Trigonal Zn3HgS2Se2 from first principles

Zn3HgS2Se2 was derived from Cd3HgS2Se2 (R3m; itself made from CdS by substitution) by replacing Cd by Zn.

How was it computed?
Structure relaxed by r2SCAN in our DFT code. Also run on that structure: the hybrid HSE06 (our DFT code). Relaxed separately: PBEsol (our DFT code).

Computing times, on virtual CPUs of a shared AMD EPYC server
Method | k-points | One run
r2SCAN (our DFT code) | 11×11×11 | 4.2 min on 1 CPU
PBEsol (our DFT code) | 11×11×11 | 2.4 min on 1 CPU
r2SCAN (our DFT code, second run) | 11×11×11 | 3.1 min on 2 CPUs
TASK (VASP) | 11×11×11 | not given
HSE06 (our DFT code) | 6×6×6 | 51 s on 6 CPUs
MN15 (VASP) | 4×4×4 | not given
One run is the wall time to compute the 8-atom cell from scratch, at fixed geometry with those k-points, plus any analysis of its bands, orbitals and charges, which differs between methods. Semilocal runs correct the energies, forces and stresses of MN15 (VASP) for a coarse k-mesh, and a single run's time leaves them out.

Spin-orbit coupling is left out of the properties listed below, though the crystal holds Hg. The formation energy's elemental references include the S8 molecule.

Where are the atoms?
The crystal is trigonal, R3m (No. 160, hexagonal axes), with a = 3.993 Å, c = 39.418 Å. Its sites are S 3a (0, 0, 0.5584), 3a (0, 0, 0.3161); Se 3a (0, 0, 0.0622), 3a (0, 0, 0.8120); Zn 3a (0, 0, 0.0000), 3a (0, 0, 3/4), 3a (0, 0, 0.4997); Hg 3a (0, 0, 0.2517). Hg has 4 S at 2.53 to 2.54 Å.

What does the calculation predict?
Method | Band gap (eV) | Formation energy (eV/atom) | Volume per atom (Å³) | Highest TO phonon at Γ (cm⁻¹)
r2SCAN | 1.12 | −0.711 | 22.68 | 324
HSE06 | 1.71 | n/a | n/a | n/a
PBEsol | 0.65 | −0.574 | 22.25 | 322

In r2SCAN the gap is direct; the valence edge is mainly S p and Se p. MN15 typically makes a semiconductor's gap 1.1 eV too wide. The hybrid MN15 in the program VASP disagrees on the band gap, giving 3.10 eV. The force field Stillinger-Weber disagrees on the highest TO phonon at Γ, giving 432 cm⁻¹.

What is known of its stability?
At 0 K, r2SCAN finds no imaginary vibration at the zone centre.